Trigonal LuInTe2 from first principles

This crystal was modelled from YInSe2 (R3m) by replacing Y by Lu, then replacing Se by Te.

Method
Our DFT code relaxed the cell in r2SCAN, with our DFT code's soft PAW datasets, plane waves to 500 eV, Gaussian smearing of 0.02 eV. That geometry also served for the hybrid HSE06 (VASP). A copy was also relaxed with PBEsol (our DFT code) and r2SCAN+rVV10+SOC (our DFT code).

Computing times, on virtual CPUs of a shared Intel Xeon server
Method | k-points | One run
r2SCAN (our DFT code) | 9×9×9 | 4.9 min on 1 CPU
PBEsol (our DFT code) | 9×9×9 | 1.9 min on 1 CPU
r2SCAN+rVV10+SOC (our DFT code) | 9×9×9 | 3.3 min on 4 CPUs
HSE06 (VASP) | 4×4×4 | not given
r2SCAN0 (VASP) | 4×4×4 | not given
One run is the wall time to compute the 4-atom cell from scratch, at fixed geometry with those k-points, plus any analysis of its bands, orbitals and charges, which differs between methods. Semilocal runs correct the energies, forces and stresses of HSE06 (VASP) and r2SCAN0 (VASP) for a coarse k-mesh, and a single run's time leaves them out.

The HSE06 k-mesh is coarse, which can put its gap about 0.05 eV off.

Properties
Property | Method and value
Band gap (eV) | r2SCAN gives 0.26, HSE06 gives 0.47, PBEsol gives 0.00, r2SCAN+rVV10+SOC gives 0.00
Formation energy (eV/atom) | r2SCAN gives −1.058, PBEsol gives −0.857
Volume per atom (Å³) | r2SCAN gives 33.30, PBEsol gives 31.39, r2SCAN+rVV10+SOC gives 32.40
Bulk modulus (GPa) | PBEsol gives 34
Shear modulus (GPa) | PBEsol gives 20
Debye temperature from elasticity (K) | PBEsol gives 176

r2SCAN0 typically makes a semiconductor's gap 0.7 eV too wide. The hybrid r2SCAN0 in the program VASP disagrees on the band gap, giving 1.19 eV. Local-orbital PBEsol in the program CP2K has no result, as it failed a test of convergence.

Stability
At 0 K, r2SCAN finds no imaginary vibration at the zone centre.

Structure
The crystal is trigonal (R3m). Its primitive cell in extended XYZ format, in Å:
4
Lattice="2.1579 -3.7376 0 2.1579 3.7376 0 -2.1579 -1.2459 8.2583" pbc="T T T"
Te 2.158 1.246 1.742
Te 0 -2.492 6.526
Lu 2.158 -1.246 8.256
In 0 0 4.16

Lu has 6 Te at 3.03 to 3.04 Å; In has 6 Te at 3.44 to 3.47 Å.